Computed properties of Lu5In (P4/mmm)

This crystal was modelled from Y5Zn (P4/mmm) by replacing Zn by In, then replacing Y by Lu.

How was it computed?
The geometry is from PBEsol (420 eV cutoff) under symmetry constraints. Values from the hybrid HSE06, the machine-learned potential SevenNet-0 and r2SCAN follow a separate relaxation.

Computing times, on virtual CPUs of a shared AMD EPYC server
Method | k-points | One run
PBEsol | 11×11×3 | 38 s on 1 CPU
r2SCAN | 11×11×3 | 36 s on 1 CPU
HSE06 | 9×9×3 | 46 s on 8 CPUs
HISS | 9×9×3 | 34 s on 8 CPUs
SevenNet-0 | n/a | under 1 s on 1 CPU
One run is the wall time to compute the 6-atom cell from scratch, at fixed geometry with those k-points, plus any analysis of its bands, orbitals and charges, which differs between methods.

HSE06 tends to make a metal's bands too wide and its moments too large, so a GGA is often nearer to measurement. The density of states is a broadened average over interpolated bands, and can be 20% or more from the value at the Fermi level itself.

Where are the atoms?
The crystal is tetragonal (P4/mmm). Its primitive cell in extended XYZ format, in Å:
6
Lattice="3.3929 0 0 0 3.3929 0 0 0 13.6904" pbc="T T T"
In 1.696 1.696 6.845
Lu 0 0 0
Lu 0 0 4.739
Lu 0 0 8.952
Lu 1.696 1.696 2.377
Lu 1.696 1.696 11.314

What does the calculation predict?
Property | PBEsol | HSE06 | SevenNet-0 | r2SCAN
Formation energy (eV/atom) | −0.149 | −0.153 | −0.158 | −0.161
Volume per atom (Å³) | 26.27 | 28.97 | 28.26 | 27.64
Bulk modulus (GPa) | 53 | 45 | 55 | 49
Density of states at E_F (states/eV per atom) | 1.07 | 1.11 | n/a | 1.21
Shear modulus (GPa) | 34 | 15 | 7 | 25
Debye temperature from elasticity (K) | 201 | 138 | 94 | 176
Highest phonon at Γ (cm⁻¹) | 130 | 124 | 103 | 127

It has no band gap in PBEsol, and the states at the Fermi level are mainly Lu d. It has none in HSE06 or HISS either.

What is known of its stability?
At 0 K, PBEsol finds no imaginary vibration at the zone centre.